Relaxed structures: NbSe2

One point defect at a time was put into a sheet of NbSe2: Se vacancy; Nb vacancy. The perfect cell has 36 atoms. Its lattice was held, and the atoms relaxed.

A neutral Se vacancy in a sheet of NbSe2, 36-atom cell, relaxed in PBEsol (VASP):
35
Lattice="10.2547 5.9206 0 -10.2547 5.9206 0 0 0 16.3653" pbc="T T F"
Se -1.709 6.907 6.264
Se 5.127 6.907 6.264
Se -1.694 1.01 6.55
Se -0.012 3.922 6.55
Se 3.43 3.922 6.55
Se -3.491 3.989 6.541
Se 6.91 3.989 6.541
Se 1.709 6.823 6.541
Se -5.143 6.93 6.55
Se 0.027 9.87 6.55
Se 3.391 9.87 6.55
Nb -0.248 5.977 8.149
Nb 3.666 5.977 8.149
Nb -3.245 6.107 8.149
Nb 6.663 6.107 8.149
Nb -1.634 8.638 8.149
Nb 5.052 8.638 8.149
Nb -1.914 3.079 8.195
Nb 5.333 3.079 8.195
Nb 1.709 8.644 8.195
Nb 1.709 3.383 8.329
Nb -6.471 5.709 8.329
Nb 9.889 5.709 8.329
Se 0.039 1.951 9.625
Se 3.379 1.951 9.625
Se -8.546 4.979 9.625
Se -3.439 1.987 9.946
Se -4.909 4.808 9.871
Se 8.327 4.808 9.871
Se -1.731 4.945 9.946
Se 5.15 4.945 9.946
Se 1.709 5.186 9.871
Se -3.397 7.908 9.946
Se 0.001 7.869 9.946
Se 3.417 7.869 9.946

A neutral Nb vacancy in a sheet of NbSe2, 36-atom cell, relaxed in PBEsol (VASP):
35
Lattice="10.2547 5.9206 0 -10.2547 5.9206 0 0 0 16.3653" pbc="T T F"
Se -3.418 3.944 6.532
Se 0 3.933 6.51
Se 3.418 3.944 6.532
Se -6.849 3.954 6.51
Se 6.849 3.954 6.51
Se -5.13 6.909 6.532
Se -1.706 6.909 6.532
Se 1.706 6.909 6.532
Se 5.13 6.909 6.532
Se -1.667 0.963 6.569
Se 1.667 0.963 6.569
Se 0 9.916 6.569
Nb -1.668 2.889 8.183
Nb 1.668 2.889 8.183
Nb -5.127 2.96 8.183
Nb 5.127 2.96 8.183
Nb -6.919 5.921 8.183
Nb -3.418 5.921 8.183
Nb 0 5.921 8.183
Nb 3.418 5.921 8.183
Nb 6.919 5.921 8.183
Nb -1.668 8.952 8.183
Nb 1.668 8.952 8.183
Se 0 1.925 9.796
Se -5.13 4.932 9.834
Se -1.706 4.932 9.834
Se 1.706 4.932 9.834
Se 5.13 4.932 9.834
Se -8.587 4.958 9.796
Se 8.587 4.958 9.796
Se -3.418 7.897 9.834
Se 3.418 7.897 9.834
Se -3.406 1.966 9.856
Se 3.406 1.966 9.856
Se 0 7.908 9.856
